Relaxed structures: Al5Ga3P4As4

In Al5Ga3P4As4, every P atom was replaced by N or Sb. Each began in the structure of Al5Ga3P4As4, and the atoms and the lattice relaxed within its symmetry.

Al5Ga3P4As4 (Cm), relaxed in r2SCAN:
{"group": "Cm", "cell": {"a": 13.643, "b": 7.874, "c": 8.013, "beta": 124.6}, "sites": [["Al", "2a", 0.1903, 0.5, 0.3071], ["Al", "2a", 0.3209, 0.5, 0.6984], ["Al", "2a", 0.3217, 0, 0.7018], ["Al", "4b", 0.4294, 0.2499, 0.3017], ["As", "2a", 0.1896, 0, 0.822], ["As", "2a", 0.1898, 0.5, 0.8203], ["As", "4b", 0.0602, 0.2491, 0.1791], ["Ga", "2a", 0.1941, 0, 0.3194], ["Ga", "4b", 0.0568, 0.2501, 0.6841], ["P", "2a", 0.3079, 0, 0.1772], ["P", "2a", 0.3084, 0.5, 0.1753], ["P", "4b", 0.4423, 0.2506, 0.8244]]}

Al5Ga3N4As4 (Cm), relaxed in PBEsol:
{"group": "Cm", "cell": {"a": 12.588, "b": 6.78, "c": 7.519, "beta": 124.7}, "sites": [["Al", "2a", 0.2126, 0.5, 0.3036], ["Al", "2a", 0.3452, 0.5, 0.7196], ["Al", "2a", 0.347, 0, 0.7251], ["Al", "4b", 0.4046, 0.2496, 0.2784], ["As", "2a", 0.207, 0.5, 0.8606], ["As", "2a", 0.2077, 0, 0.8633], ["As", "4b", 0.0427, 0.2516, 0.1389], ["Ga", "2a", 0.2129, 0, 0.3191], ["Ga", "4b", 0.0367, 0.2491, 0.6842], ["N", "2a", 0.3104, 0.5, 0.1814], ["N", "2a", 0.3117, 0, 0.1816], ["N", "4b", 0.4387, 0.2506, 0.8215]]}

Al5Ga3N4As4 (Cm), relaxed in r2SCAN+D4:
{"group": "Cm", "cell": {"a": 12.406, "b": 6.96, "c": 7.462, "beta": 125.18}, "sites": [["Al", "2a", 0.2088, 0.5, 0.2979], ["Al", "2a", 0.3458, 0.5, 0.7207], ["Al", "2a", 0.3474, 0, 0.726], ["Al", "4b", 0.4043, 0.2493, 0.2776], ["As", "2a", 0.2054, 0.5, 0.8591], ["As", "2a", 0.2062, 0, 0.8624], ["As", "4b", 0.0445, 0.2516, 0.1404], ["Ga", "2a", 0.2082, 0, 0.314], ["Ga", "4b", 0.0409, 0.2492, 0.6892], ["N", "2a", 0.3118, 0.5, 0.1827], ["N", "2a", 0.3129, 0, 0.1834], ["N", "4b", 0.4371, 0.2504, 0.8196]]}

Al5Ga3N4As4 (Cm), relaxed in HSE06:
{"group": "Cm", "cell": {"a": 12.378, "b": 7.05, "c": 7.499, "beta": 125.49}, "sites": [["Al", "2a", 0.2089, 0.5, 0.2959], ["Al", "2a", 0.3452, 0.5, 0.7212], ["Al", "2a", 0.3468, 0, 0.7261], ["Al", "4b", 0.4047, 0.2489, 0.2773], ["As", "2a", 0.2052, 0.5, 0.8622], ["As", "2a", 0.2057, 0, 0.8642], ["As", "4b", 0.0447, 0.2515, 0.1376], ["Ga", "2a", 0.2082, 0, 0.3104], ["Ga", "4b", 0.0413, 0.2494, 0.693], ["N", "2a", 0.313, 0.5, 0.1823], ["N", "2a", 0.3142, 0, 0.1827], ["N", "4b", 0.4356, 0.2504, 0.8196]]}

Al5Ga3Sb4As4 (Cm), relaxed in PBEsol:
{"group": "Cm", "cell": {"a": 14.507, "b": 8.387, "c": 8.447, "beta": 124.96}, "sites": [["Al", "2a", 0.1799, 0.5, 0.3155], ["Al", "2a", 0.3014, 0.5, 0.6869], ["Al", "2a", 0.3042, 0, 0.6921], ["Al", "4b", 0.4478, 0.2498, 0.3122], ["As", "2a", 0.1813, 0, 0.8061], ["As", "2a", 0.1823, 0.5, 0.8081], ["As", "4b", 0.0682, 0.2477, 0.1933], ["Ga", "2a", 0.187, 0, 0.3289], ["Ga", "4b", 0.0655, 0.2508, 0.6754], ["Sb", "2a", 0.3116, 0, 0.1883], ["Sb", "2a", 0.3123, 0.5, 0.1899], ["Sb", "4b", 0.4385, 0.2515, 0.8112]]}

Al5Ga3Sb4As4 (Cm), relaxed in r2SCAN+D4:
{"group": "Cm", "cell": {"a": 14.495, "b": 8.378, "c": 8.438, "beta": 124.95}, "sites": [["Al", "2a", 0.0697, 0, 0.6847], ["Al", "2a", 0.4454, 0, 0.3082], ["Al", "2a", 0.4479, 0.5, 0.3133], ["Al", "4b", 0.3028, 0.2499, 0.6877], ["As", "2a", 0.0675, 0, 0.1933], ["As", "2a", 0.0683, 0.5, 0.1944], ["As", "4b", 0.182, 0.2518, 0.8055], ["Ga", "2a", 0.0631, 0.5, 0.6711], ["Ga", "4b", 0.1848, 0.2493, 0.3248], ["Sb", "2a", 0.4382, 0.5, 0.8121], ["Sb", "2a", 0.4388, 0, 0.8127], ["Sb", "4b", 0.3111, 0.2514, 0.1872]]}
